Relaxed structures: SnGe11

In SnGe11, every Sn atom was replaced by Si or Pb. Each began in the structure of SnGe11, and the atoms and the lattice relaxed within its symmetry.

SiGe11 (C222), relaxed in PBEsol (GPAW):
{"group": "C222", "cell": {"a": 5.664, "b": 16.988, "c": 5.664}, "sites": [["Ge", "2b", 0, 0.5, 0], ["Ge", "4g", 0, 0.1657, 0], ["Ge", "4h", 0, 0.3335, 0.5], ["Ge", "4k", 0.25, 0.25, 0.7519], ["Ge", "8l", 0.2469, 0.0821, 0.2538], ["Si", "2d", 0, 0, 0.5]]}

PbGe11 (C222), relaxed in PBEsol (GPAW):
{"group": "C222", "cell": {"a": 5.786, "b": 17.359, "c": 5.789}, "sites": [["Ge", "2b", 0, 0.5, 0], ["Ge", "4g", 0, 0.1707, 0], ["Ge", "4h", 0, 0.3327, 0.5], ["Ge", "4k", 0.25, 0.25, 0.7416], ["Ge", "8l", 0.2373, 0.4116, 0.2345], ["Pb", "2d", 0, 0, 0.5]]}
